Relaxed structures: Ti2GaAl

Films of Ti2GaAl with (110) faces were cut to different thicknesses. Each has the bulk's composition, and bare surfaces. Indices refer to the conventional cell of the ordered crystal (Pmmm). On the tetragonal axes of the simpler crystal in which Al and Ga aren't told apart, (110) is of the type {101}. The in-plane lattice was held at the bulk's, and all atoms relaxed.

The (110) surface of Ti2GaAl (Pmmm), 11.6 Å film, relaxed in PBE:
20
Lattice="5.6137 0 0 0 4.922 0 0 0 22.2505" pbc="T T F"
Ga 0 3.249 6.39
Al 2.807 3.249 6.403
Ti 1.398 0.805 6.589
Ti 4.215 0.805 6.589
Ga 0 1.667 8.815
Al 2.807 1.665 8.814
Ti 1.404 4.112 8.822
Ti 4.21 4.112 8.822
Ga 0 0.065 11.125
Al 2.807 0.065 11.125
Ti 1.4 2.526 11.125
Ti 4.214 2.526 11.125
Ti 1.404 0.939 13.429
Ti 4.21 0.939 13.429
Ga 0 3.384 13.435
Al 2.807 3.386 13.437
Ti 1.398 4.246 15.662
Ti 4.215 4.246 15.662
Al 2.807 1.802 15.848
Ga 0 1.802 15.861
